Relaxed structures: Co2PdNi

Biaxial strain was applied to Co2PdNi in the (0001) plane. Positive strain is tensile. Indices refer to the conventional cell of the ordered crystal (R-3m). The atoms and the rest of the lattice relaxed, so that the only stress is the imposed one.

Co2PdNi (R-3m), -1% biaxial strain in the (0001) plane, spin-polarized, relaxed in PBEsol:
{"group": "R-3m", "cell": {"a": 2.529, "c": 49.683}, "sites": [["Co", "6c", 0, 0, 0.1866], ["Co", "6c", 0, 0, 0.4407], ["Ni", "6c", 0, 0, 0.0683], ["Pd", "6c", 0, 0, 0.3089]]}

Co2PdNi (R-3m), -2% biaxial strain in the (0001) plane, spin-polarized, relaxed in PBEsol:
{"group": "R-3m", "cell": {"a": 2.503, "c": 50.019}, "sites": [["Co", "6c", 0, 0, 0.1865], ["Co", "6c", 0, 0, 0.4408], ["Ni", "6c", 0, 0, 0.0684], ["Pd", "6c", 0, 0, 0.3089]]}

Co2PdNi (R-3m), -3% biaxial strain in the (0001) plane, spin-polarized, relaxed in PBEsol:
{"group": "R-3m", "cell": {"a": 2.477, "c": 50.36}, "sites": [["Co", "6c", 0, 0, 0.1865], ["Co", "6c", 0, 0, 0.4408], ["Ni", "6c", 0, 0, 0.0685], ["Pd", "6c", 0, 0, 0.3088]]}

Co2PdNi (R-3m), -3% biaxial strain in the (0001) plane, other dimensions held, spin-polarized, relaxed in PBEsol:
{"group": "R-3m", "cell": {"a": 2.477, "c": 49.348}, "sites": [["Co", "6c", 0, 0, 0.1865], ["Co", "6c", 0, 0, 0.4407], ["Ni", "6c", 0, 0, 0.0683], ["Pd", "6c", 0, 0, 0.309]]}
